Magnetic moments of CaCoP2O7 (P-1)

The starting structure is Materials Project mp-18776.

Method
VASP relaxed the atoms and the lattice in PBE+U, with PBE PAW potentials (O, P, Ca_pv, Co), a 520 eV cutoff, Gaussian smearing of 0.05 eV, U = 3.32 eV on Co d and 4×4×3 k-points along the computed cell's own vectors. r2SCAN was run once at that geometry, with no U, from the same starting spins. The spins are collinear and spin–orbit coupling is left out, so no moment has an orbital part. An atom's moment is the part within a sphere round it, so the atoms' moments needn't add up to the cell's. In a test, such moments on V to Ni lay typically 0.2 to 0.4 μB from measured ordered moments. In a test, a search of spin orders like the one below ended with antiparallel spins for three in four known antiferromagnets, and with parallel ones for seven in eight ferromagnets.

Computing times, on virtual CPUs of a shared server
Method | k-points | Work | Runs | Total CPU time
PBE+U (VASP) | 4×4×3 | 1 cell of 22 atoms, relaxed | 6 | 3.8 h
r2SCAN (VASP) | 4×4×3 | 1 cell of 22 atoms, fixed geometry | 1 | 81 min
A total includes any relaxation, mostly from another method's geometry, and further runs for band edges, spin states, other properties or references, whose cells and meshes can differ.

The PBE+U formation energy is against the pure elements, each relaxed by the same method but with no U on Co. It includes the fitted corrections of Wang et al. (2021) that the Materials Project uses: −0.687 eV for each O and −1.638 eV for each Co. In a test on known compounds, such values lay typically 0.05 eV per atom from measured enthalpies, and over 0.18 in one case of ten. It doesn't show whether the crystal is stable against other compounds.

Structure
The crystal is triclinic (P-1). Its 22-atom cell in JSON:
{"lattice_angstrom": [[6.3707, 0.0224, -0.0171], [-2.4729, 6.1142, 0.0033], [-0.0443, -0.8345, 6.9252]], "species": ["O", "O", "O", "O", "O", "O", "O", "O", "O", "O", "O", "O", "O", "O", "P", "P", "P", "P", "Ca", "Ca", "Co", "Co"], "fractional": [[0.9062, 0.7516, 0.0967], [0.0938, 0.2484, 0.9033], [0.7644, 0.8143, 0.7696], [0.2356, 0.1857, 0.2304], [0.6834, 0.422, 0.8497], [0.3166, 0.578, 0.1503], [0.3511, 0.6169, 0.5603], [0.6489, 0.3831, 0.4397], [0.8841, 0.1584, 0.5204], [0.1159, 0.8416, 0.4796], [0.9179, 0.3295, 0.2032], [0.4241, 0.0013, 0.7365], [0.5759, 0.9987, 0.2635], [0.0821, 0.6705, 0.7968], [0.84, 0.6647, 0.8811], [0.16, 0.3353, 0.1189], [0.7497, 0.2176, 0.3632], [0.2503, 0.7824, 0.6368], [0.7026, 0.7363, 0.3916], [0.2974, 0.2637, 0.6084], [0.7647, 0.1396, 0.8021], [0.2353, 0.8604, 0.1979]]}

Spin moments in μB, in the same order of atoms:
PBE+U: −0.03 0.03 0.02 −0.02 0.02 −0.02 0.00 0.00 0.03 −0.03 0.00 0.02 −0.02 0.00 0.00 0.00 0.00 0.00 0.00 0.00 2.76 −2.76
r2SCAN: −0.04 0.04 0.03 −0.03 0.03 −0.03 0.00 0.00 0.04 −0.04 0.00 0.03 −0.03 0.00 0.00 0.00 0.00 0.00 0.00 0.00 2.72 −2.72

Results
Property | Method and value
Net spin moment of the 22-atom cell | PBE+U gives 0.00 μB, r2SCAN gives 0.00 μB
Formation energy | PBE+U gives −2.743 eV/atom
Volume | PBE+U gives 12.28 Å³ per atom

In PBE+U the state given has antiparallel spins that cancel, and a gap at the computed k-points. Its spins started with sizes of 4 μB on Co. The crystal was first relaxed from a start with parallel spins, and one other pattern of signs was then tried at that geometry. That lay 2 meV per atom of Co below the first state, so it was relaxed in its turn and is the one given. The first had parallel spins, with a net moment of 6.00 μB for this cell. So small a difference leaves the true order open. The relaxation kept the symmetry of the atoms and their starting spins. Any distortions of under 0.02 Å were then averaged out.